Relaxed structures: Cd4HgTe5

Biaxial strain was applied to Cd4HgTe5 in the (0001) plane. Positive strain is tensile. Indices refer to the conventional cell of the ordered crystal (R3m). On the cubic axes of the simpler crystal in which Cd and Hg aren't told apart, (0001) is of the type {111}. The atoms and the rest of the lattice relaxed, so that the only stress is the imposed one.

Cd4HgTe5 (R3m), -1.6% biaxial strain in the (0001) plane, relaxed in PBEsol (VASP):
{"group": "R3m", "cell": {"a": 4.525, "c": 56.958}, "sites": [["Cd", "3a", 0, 0, 0.1997], ["Cd", "3a", 0, 0, 0.3996], ["Cd", "3a", 0, 0, 0.5997], ["Cd", "3a", 0, 0, 0.9996], ["Hg", "3a", 0, 0, 0.7995], ["Te", "3a", 0, 0, 0.1505], ["Te", "3a", 0, 0, 0.3503], ["Te", "3a", 0, 0, 0.5504], ["Te", "3a", 0, 0, 0.7502], ["Te", "3a", 0, 0, 0.9504]]}

Cd4HgTe5 (R3m), -0.8% biaxial strain in the (0001) plane, relaxed in PBEsol (VASP):
{"group": "R3m", "cell": {"a": 4.561, "c": 56.58}, "sites": [["Cd", "3a", 0, 0, 0.0002], ["Cd", "3a", 0, 0, 0.4001], ["Cd", "3a", 0, 0, 0.6002], ["Cd", "3a", 0, 0, 0.8001], ["Hg", "3a", 0, 0, 0.2002], ["Te", "3a", 0, 0, 0.0498], ["Te", "3a", 0, 0, 0.25], ["Te", "3a", 0, 0, 0.4498], ["Te", "3a", 0, 0, 0.6499], ["Te", "3a", 0, 0, 0.8497]]}

Cd4HgTe5 (R3m), +0.8% biaxial strain in the (0001) plane, relaxed in PBEsol (VASP):
{"group": "R3m", "cell": {"a": 4.635, "c": 55.83}, "sites": [["Cd", "3a", 0, 0, 0.0002], ["Cd", "3a", 0, 0, 0.2003], ["Cd", "3a", 0, 0, 0.4002], ["Cd", "3a", 0, 0, 0.6002], ["Hg", "3a", 0, 0, 0.8002], ["Te", "3a", 0, 0, 0.1499], ["Te", "3a", 0, 0, 0.3497], ["Te", "3a", 0, 0, 0.5498], ["Te", "3a", 0, 0, 0.7496], ["Te", "3a", 0, 0, 0.9497]]}

Cd4HgTe5 (R3m), +1.6% biaxial strain in the (0001) plane, relaxed in PBEsol (VASP):
{"group": "R3m", "cell": {"a": 4.672, "c": 55.465}, "sites": [["Cd", "3a", 0, 0, 0.0004], ["Cd", "3a", 0, 0, 0.2005], ["Cd", "3a", 0, 0, 0.4004], ["Cd", "3a", 0, 0, 0.6004], ["Hg", "3a", 0, 0, 0.8005], ["Te", "3a", 0, 0, 0.1498], ["Te", "3a", 0, 0, 0.3495], ["Te", "3a", 0, 0, 0.5496], ["Te", "3a", 0, 0, 0.7494], ["Te", "3a", 0, 0, 0.9496]]}

Cd4HgTe5 (R3m), +1.6% biaxial strain in the (0001) plane, other dimensions held, relaxed in PBEsol (VASP):
{"group": "R3m", "cell": {"a": 4.672, "c": 56.201}, "sites": [["Cd", "3a", 0, 0, 0.0002], ["Cd", "3a", 0, 0, 0.2003], ["Cd", "3a", 0, 0, 0.4002], ["Cd", "3a", 0, 0, 0.6002], ["Hg", "3a", 0, 0, 0.8002], ["Te", "3a", 0, 0, 0.1499], ["Te", "3a", 0, 0, 0.3497], ["Te", "3a", 0, 0, 0.5498], ["Te", "3a", 0, 0, 0.7496], ["Te", "3a", 0, 0, 0.9497]]}
